Monoclinic Sr4CdSnP2As2 from first principles

Sr4CdSnP2As2 was built from Sr2ZnPAs (P21/m) by replacing 50% of the Zn by Cd in an ordered pattern, then replacing Zn by Cu, then replacing Cu by Sn.

The geometry is from r2SCAN (our DFT code, 500 eV cutoff) under symmetry constraints. Values from the hybrid HSE06 (our DFT code) and PBEsol (our DFT code) follow a separate relaxation.

Computing times, on virtual CPUs of a shared AMD EPYC server
Method | k-points | One run
r2SCAN (our DFT code) | 4×7×4 | 2.8 min on 1 CPU
PBEsol (our DFT code) | 4×7×4 | 1.9 min on 1 CPU
SCAN (VASP) | 4×7×4 | not given
HSE06 (our DFT code) | 4×7×4 | 1.8 min on 6 CPUs
One run is the wall time to compute the 10-atom cell from scratch, at fixed geometry with those k-points, plus any analysis of its bands, orbitals and charges, which differs between methods.

A machine-learned potential finds that this structure, once disturbed, distorts and gains at least 38 meV per atom. The formation energy's elemental references include orthorhombic P.

The crystal is monoclinic (Pm). Its primitive cell in JSON:
{"lattice_angstrom": [[7.7839, 0.0, -0.2193], [0.0, 4.3277, 0.0], [-3.0879, 0.0, 9.097]], "species": ["P", "P", "Cd", "Sn", "As", "As", "Sr", "Sr", "Sr", "Sr"], "fractional": [[0.8316, 0.75, 0.8224], [0.1798, 0.25, 0.1777], [0.4923, 0.75, 0.722], [0.5155, 0.25, 0.3269], [0.6816, 0.75, 0.2339], [0.2795, 0.25, 0.6967], [0.1436, 0.75, 0.3911], [0.858, 0.25, 0.6296], [0.2447, 0.75, 0.9787], [0.7733, 0.25, 0.021]]}

Method | Band gap (eV) | Formation energy (eV/atom) | Volume per atom (Å³) | Harmonic-mean electron mass (m_e)
r2SCAN | 0.91 | −0.998 | 30.35 | 0.329
HSE06 | 1.17 | −0.922 | 30.80 | 0.327
PBEsol | 0.52 | −0.834 | 28.80 | n/a

In r2SCAN the valence edge is mainly As p and P p.

At 0 K, r2SCAN finds no imaginary vibration at the zone centre, though PBEsol finds it unstable against strain.